Relaxed structures: Ga2TaAsO8

In Ga2TaAsO8, every Ga atom was replaced by Al, Sc or In. Each began in the structure of Ga2TaAsO8, and the atoms and the lattice relaxed within its symmetry.

Ga2TaAsO8 (Cmmm), relaxed in AM05 (VASP):
{"group": "Cmmm", "cell": {"a": 6.323, "b": 6.565, "c": 5.959}, "sites": [["As", "2c", 0, 0.5, 0.5], ["Ga", "4k", 0, 0, 0.2554], ["O", "4g", 0.192, 0, 0], ["O", "4h", 0.2075, 0, 0.5], ["O", "8n", 0, 0.3119, 0.2642], ["Ta", "2b", 0, 0.5, 0]]}

Ga2TaAsO8 (Cmmm), relaxed in r2SCAN+D3(BJ) (our DFT code):
{"group": "Cmmm", "cell": {"a": 6.287, "b": 6.494, "c": 5.94}, "sites": [["As", "2c", 0, 0.5, 0.5], ["Ga", "4k", 0, 0, 0.2564], ["O", "4g", 0.192, 0, 0], ["O", "4h", 0.2092, 0, 0.5], ["O", "8n", 0, 0.3108, 0.2657], ["Ta", "2b", 0, 0.5, 0]]}

Ga2TaAsO8 (Cmmm), relaxed in HSE06 (our DFT code):
{"group": "Cmmm", "cell": {"a": 6.292, "b": 6.54, "c": 5.929}, "sites": [["As", "2c", 0, 0.5, 0.5], ["Ga", "4k", 0, 0, 0.2567], ["O", "4g", 0.1922, 0, 0], ["O", "4h", 0.2095, 0, 0.5], ["O", "8n", 0, 0.3128, 0.2664], ["Ta", "2b", 0, 0.5, 0]]}

Ga2TaAsO8 (Cmmm), relaxed in HISS (our DFT code):
{"group": "Cmmm", "cell": {"a": 6.255, "b": 6.481, "c": 5.903}, "sites": [["As", "2c", 0, 0.5, 0.5], ["Ga", "4k", 0, 0, 0.2574], ["O", "4g", 0.1921, 0, 0], ["O", "4h", 0.2105, 0, 0.5], ["O", "8n", 0, 0.3125, 0.2674], ["Ta", "2b", 0, 0.5, 0]]}

Al2TaAsO8 (Cmmm), relaxed in PBEsol (our DFT code):
{"group": "Cmmm", "cell": {"a": 6.213, "b": 6.372, "c": 5.871}, "sites": [["Al", "4k", 0, 0, 0.2553], ["As", "2c", 0, 0.5, 0.5], ["O", "4g", 0.1877, 0, 0], ["O", "4h", 0.2034, 0, 0.5], ["O", "8n", 0, 0.3044, 0.2644], ["Ta", "2b", 0, 0.5, 0]]}

Al2TaAsO8 (Cmmm), relaxed in AM05 (VASP):
{"group": "Cmmm", "cell": {"a": 6.22, "b": 6.385, "c": 5.872}, "sites": [["Al", "4k", 0, 0, 0.2551], ["As", "2c", 0, 0.5, 0.5], ["O", "4g", 0.1877, 0, 0], ["O", "4h", 0.203, 0, 0.5], ["O", "8n", 0, 0.3044, 0.2642], ["Ta", "2b", 0, 0.5, 0]]}

Al2TaAsO8 (Cmmm), relaxed in HSE06 (our DFT code):
{"group": "Cmmm", "cell": {"a": 6.19, "b": 6.361, "c": 5.841}, "sites": [["Al", "4k", 0, 0, 0.2564], ["As", "2c", 0, 0.5, 0.5], ["O", "4g", 0.1878, 0, 0], ["O", "4h", 0.2048, 0, 0.5], ["O", "8n", 0, 0.3055, 0.2663], ["Ta", "2b", 0, 0.5, 0]]}

Al2TaAsO8 (Cmmm), relaxed in HISS (our DFT code):
{"group": "Cmmm", "cell": {"a": 6.162, "b": 6.317, "c": 5.82}, "sites": [["Al", "4k", 0, 0, 0.2571], ["As", "2c", 0, 0.5, 0.5], ["O", "4g", 0.1879, 0, 0], ["O", "4h", 0.2061, 0, 0.5], ["O", "8n", 0, 0.3057, 0.2673], ["Ta", "2b", 0, 0.5, 0]]}

Sc2TaAsO8 (Cmmm), relaxed in PBEsol (our DFT code):
{"group": "Cmmm", "cell": {"a": 6.508, "b": 6.742, "c": 6.099}, "sites": [["As", "2c", 0, 0.5, 0.5], ["O", "4g", 0.2014, 0, 0], ["O", "4h", 0.2225, 0, 0.5], ["O", "8n", 0, 0.3168, 0.263], ["Sc", "4k", 0, 0, 0.2549], ["Ta", "2b", 0, 0.5, 0]]}

Sc2TaAsO8 (Cmmm), relaxed in AM05 (VASP):
{"group": "Cmmm", "cell": {"a": 6.526, "b": 6.768, "c": 6.106}, "sites": [["As", "2c", 0, 0.5, 0.5], ["O", "4g", 0.2018, 0, 0], ["O", "4h", 0.2224, 0, 0.5], ["O", "8n", 0, 0.3173, 0.2628], ["Sc", "4k", 0, 0, 0.2548], ["Ta", "2b", 0, 0.5, 0]]}

Sc2TaAsO8 (Cmmm), relaxed in HSE06 (our DFT code):
{"group": "Cmmm", "cell": {"a": 6.495, "b": 6.753, "c": 6.092}, "sites": [["As", "2c", 0, 0.5, 0.5], ["O", "4g", 0.2021, 0, 0], ["O", "4h", 0.2243, 0, 0.5], ["O", "8n", 0, 0.3185, 0.2647], ["Sc", "4k", 0, 0, 0.2558], ["Ta", "2b", 0, 0.5, 0]]}

Sc2TaAsO8 (Cmmm), relaxed in HISS (our DFT code):
{"group": "Cmmm", "cell": {"a": 6.469, "b": 6.715, "c": 6.073}, "sites": [["As", "2c", 0, 0.5, 0.5], ["O", "4g", 0.2025, 0, 0], ["O", "4h", 0.2256, 0, 0.5], ["O", "8n", 0, 0.319, 0.2657], ["Sc", "4k", 0, 0, 0.2564], ["Ta", "2b", 0, 0.5, 0]]}

In2TaAsO8 (Cmmm), relaxed in PBEsol (our DFT code):
{"group": "Cmmm", "cell": {"a": 6.6, "b": 6.849, "c": 6.201}, "sites": [["As", "2c", 0, 0.5, 0.5], ["In", "4k", 0, 0, 0.2563], ["O", "4g", 0.2066, 0, 0], ["O", "4h", 0.2259, 0, 0.5], ["O", "8n", 0, 0.3223, 0.2631], ["Ta", "2b", 0, 0.5, 0]]}

In2TaAsO8 (Cmmm), relaxed in AM05 (VASP):
{"group": "Cmmm", "cell": {"a": 6.614, "b": 6.875, "c": 6.202}, "sites": [["As", "2c", 0, 0.5, 0.5], ["In", "4k", 0, 0, 0.2561], ["O", "4g", 0.2068, 0, 0], ["O", "4h", 0.2253, 0, 0.5], ["O", "8n", 0, 0.3228, 0.263], ["Ta", "2b", 0, 0.5, 0]]}

In2TaAsO8 (Cmmm), relaxed in r2SCAN+D3(BJ) (our DFT code):
{"group": "Cmmm", "cell": {"a": 6.579, "b": 6.817, "c": 6.183}, "sites": [["As", "2c", 0, 0.5, 0.5], ["In", "4k", 0, 0, 0.257], ["O", "4g", 0.2067, 0, 0], ["O", "4h", 0.2273, 0, 0.5], ["O", "8n", 0, 0.3218, 0.2644], ["Ta", "2b", 0, 0.5, 0]]}

In2TaAsO8 (Cmmm), relaxed in HSE06 (our DFT code):
{"group": "Cmmm", "cell": {"a": 6.578, "b": 6.854, "c": 6.169}, "sites": [["As", "2c", 0, 0.5, 0.5], ["In", "4k", 0, 0, 0.2571], ["O", "4g", 0.2069, 0, 0], ["O", "4h", 0.2272, 0, 0.5], ["O", "8n", 0, 0.3232, 0.2651], ["Ta", "2b", 0, 0.5, 0]]}

In2TaAsO8 (Cmmm), relaxed in HISS (our DFT code):
{"group": "Cmmm", "cell": {"a": 6.54, "b": 6.798, "c": 6.136}, "sites": [["As", "2c", 0, 0.5, 0.5], ["In", "4k", 0, 0, 0.2578], ["O", "4g", 0.2066, 0, 0], ["O", "4h", 0.2281, 0, 0.5], ["O", "8n", 0, 0.323, 0.2662], ["Ta", "2b", 0, 0.5, 0]]}

In2TaAsO8 (Cmmm), held on the lattice of Ga2TaAsO8, relaxed in r2SCAN (our DFT code):
{"group": "Cmmm", "cell": {"a": 6.301, "b": 6.522, "c": 5.947}, "sites": [["As", "2c", 0, 0.5, 0.5], ["In", "4k", 0, 0, 0.259], ["O", "4g", 0.2041, 0, 0], ["O", "4h", 0.2277, 0, 0.5], ["O", "8n", 0, 0.3172, 0.2667], ["Ta", "2b", 0, 0.5, 0]]}

In2TaAsO8 (Cmmm), held on the lattice of Ga2TaAsO8, relaxed in PBEsol (our DFT code):
{"group": "Cmmm", "cell": {"a": 6.313, "b": 6.539, "c": 5.959}, "sites": [["As", "2c", 0, 0.5, 0.5], ["In", "4k", 0, 0, 0.2585], ["O", "4g", 0.2039, 0, 0], ["O", "4h", 0.2266, 0, 0.5], ["O", "8n", 0, 0.3173, 0.2657], ["Ta", "2b", 0, 0.5, 0]]}

In2TaAsO8 (Cmmm), held on the lattice of Ga2TaAsO8, relaxed in AM05 (VASP):
{"group": "Cmmm", "cell": {"a": 6.323, "b": 6.565, "c": 5.959}, "sites": [["As", "2c", 0, 0.5, 0.5], ["In", "4k", 0, 0, 0.2582], ["O", "4g", 0.2041, 0, 0], ["O", "4h", 0.2258, 0, 0.5], ["O", "8n", 0, 0.3174, 0.2654], ["Ta", "2b", 0, 0.5, 0]]}

In2TaAsO8 (Cmmm), held on the lattice of Ga2TaAsO8, relaxed in HSE06 (our DFT code):
{"group": "Cmmm", "cell": {"a": 6.292, "b": 6.541, "c": 5.929}, "sites": [["As", "2c", 0, 0.5, 0.5], ["In", "4k", 0, 0, 0.2591], ["O", "4g", 0.2042, 0, 0], ["O", "4h", 0.2277, 0, 0.5], ["O", "8n", 0, 0.3178, 0.267], ["Ta", "2b", 0, 0.5, 0]]}

In2TaAsO8 (Cmmm), held on the lattice of Ga2TaAsO8, relaxed in HISS (our DFT code):
{"group": "Cmmm", "cell": {"a": 6.256, "b": 6.481, "c": 5.903}, "sites": [["As", "2c", 0, 0.5, 0.5], ["In", "4k", 0, 0, 0.2596], ["O", "4g", 0.204, 0, 0], ["O", "4h", 0.2282, 0, 0.5], ["O", "8n", 0, 0.3177, 0.2678], ["Ta", "2b", 0, 0.5, 0]]}
